Relaxed structures: MgZnSi2O6

The amount of V in MgZnSi2O6 was varied, by putting it in place of one Si atom (site 1 of 2) in cells of 70, 40 and 20 atoms. In each cell the atoms and the lattice relaxed.

V substituting for Si (site 1 of 2) in MgZnSi2O6 (R3), 7.14% V, spin-polarized, relaxed in PBEsol:
{"group": "R3", "cell": {"a": 12.624, "c": 13.695}, "sites": [["Mg", "3a", 0, 0, 0.3605], ["Mg", "9b", 0.0493, 0.2407, 0.0273], ["Mg", "9b", 0.1437, 0.715, 0.3602], ["O", "9b", 0.0075, 0.6839, 0.0951], ["O", "9b", 0.0155, 0.3397, 0.574], ["O", "9b", 0.0308, 0.8958, 0.0955], ["O", "9b", 0.0363, 0.5504, 0.5744], ["O", "9b", 0.0366, 0.5823, 0.9078], ["O", "9b", 0.0572, 0.897, 0.4287], ["O", "9b", 0.065, 0.9231, 0.7582], ["O", "9b", 0.0679, 0.5811, 0.2407], ["O", "9b", 0.1235, 0.3696, 0.4293], ["O", "9b", 0.1318, 0.0584, 0.2416], ["O", "9b", 0.1407, 0.0251, 0.9109], ["O", "9b", 0.1529, 0.3762, 0.7631], ["O", "9b", 0.1534, 0.3999, 0.0953], ["O", "9b", 0.1631, 0.059, 0.5748], ["Si", "3a", 0, 0, 0.1583], ["Si", "9b", 0.0461, 0.2366, 0.5069], ["Si", "9b", 0.048, 0.2426, 0.8254], ["Si", "9b", 0.1419, 0.7131, 0.1583], ["Si", "9b", 0.1432, 0.714, 0.8401], ["V", "3a", 0, 0, 0.841], ["Zn", "3a", 0, 0, 0.6305], ["Zn", "9b", 0.0489, 0.2363, 0.2971], ["Zn", "9b", 0.1418, 0.7142, 0.6317]]}

V substituting for Si (site 1 of 2) in MgZnSi2O6 (R3), 12.5% V, spin-polarized, relaxed in PBEsol:
{"group": "R3", "cell": {"a": 9.575, "c": 13.691}, "sites": [["Mg", "3a", 0, 0, 0.6404], ["Mg", "9b", 0.1673, 0.8321, 0.9722], ["O", "9b", 0.0065, 0.6899, 0.5704], ["O", "9b", 0.0072, 0.1877, 0.5712], ["O", "9b", 0.025, 0.3538, 0.093], ["O", "9b", 0.0268, 0.1738, 0.2416], ["O", "9b", 0.0323, 0.8471, 0.0888], ["O", "9b", 0.1482, 0.6697, 0.0924], ["O", "9b", 0.1611, 0.1404, 0.759], ["O", "9b", 0.1718, 0.0222, 0.905], ["Si", "3a", 0, 0, 0.8423], ["Si", "9b", 0.1665, 0.3336, 0.4932], ["Si", "9b", 0.169, 0.8297, 0.1747], ["V", "3a", 0, 0, 0.1584], ["Zn", "3a", 0, 0, 0.3689], ["Zn", "9b", 0.0016, 0.5002, 0.3685]]}

V substituting for Si (site 1 of 2) in MgZnSi2O6 (R3), 25% V, spin-polarized, relaxed in PBEsol:
20
Lattice="-2.4122 -4.1781 0 -4.8245 0 0 0 2.7854 -9.1203" pbc="T T T"
Mg -4.824 0 -8.768
O -5.742 -1.534 -7.861
O -3.038 -0.028 -7.861
O -0.869 1.561 -7.861
Si -2.412 -1.393 -6.966
V -2.412 1.393 -6.721
O -3.817 -1.488 -5.788
O -1.793 -0.129 -5.788
O -4.04 1.617 -5.788
Zn -4.824 0 -5.013
Mg -2.412 -1.393 -4.167
O -3.279 -2.982 -3.253
O -5.427 -1.349 -3.253
O -3.355 0.153 -3.253
Si -4.824 -2.785 -2.397
Si -4.824 0 -2.178
O -6.283 -2.949 -1.267
O -4.237 -1.44 -1.267
O -1.541 0.211 -1.267
Zn -2.412 -1.393 -0.488
